Ca6Ir6Al2Ga (Immm)

Ca6Ir6Al2Ga was derived from Ca2Ir2Ga (Immm) by replacing 66.7% of the Ga by Al in an ordered pattern.

Structure relaxed by r2SCAN in the program VASP. Relaxed separately: PBEsol (Quantum ESPRESSO) and the machine-learned potential PET-OMat-S.

Computing times, on virtual CPUs of a shared Intel Xeon server
Method | k-points | One run
r2SCAN (VASP) | 6×6×6 | not given
r2SCAN (GPAW) | 6×6×6 | 27 min on 8 CPUs
PBEsol (Quantum ESPRESSO) | 6×6×6 | not given
MS1 (VASP) | 6×6×6 | not given
PET-OMat-S | n/a | under 1 s on 1 CPU
One run is the wall time to compute the 15-atom cell from scratch, at fixed geometry with those k-points, plus any analysis of its bands, orbitals and charges, which differs between methods.

The density of states is a broadened average over interpolated bands, and can be 20% or more from the value at the Fermi level itself.

The crystal is orthorhombic (Immm). Its primitive cell in extended XYZ format, in Å:
15
Lattice="0 -5.7046 0 5.9697 -2.8523 4.5099 -5.9697 -2.8523 4.5099" pbc="T T T"
Ca -0.007 -5.705 2.666
Ca -1.99 -8.557 7.188
Ca 1.997 -8.557 7.176
Ca -0.007 -5.705 6.353
Ca -1.99 -2.852 1.832
Ca 1.997 -2.852 1.844
Al -3.974 -2.852 4.51
Al -0.005 -2.852 4.51
Ga 3.98 -2.852 4.51
Ir -5.952 -7.001 4.51
Ir -1.99 -7.009 4.51
Ir 1.972 -7.001 4.51
Ir -5.952 -4.408 4.51
Ir -1.99 -4.4 4.51
Ir 1.972 -4.408 4.51

At 0 K, PET-OMat-S finds no imaginary vibration in a supercell of 30 atoms.

Method | Formation energy (eV/atom) | Volume per atom (Å³) | Bulk modulus (GPa) | Density of states within 0.4 eV of E_F (states/eV per atom)
r2SCAN | −0.679 | 20.48 | n/a | 0.45
PBEsol | −0.548 | 19.98 | n/a | 0.48
PET-OMat-S | −0.612 | 20.80 | 91 | n/a

It has no band gap in r2SCAN, and the states at the Fermi level are mainly Ir d.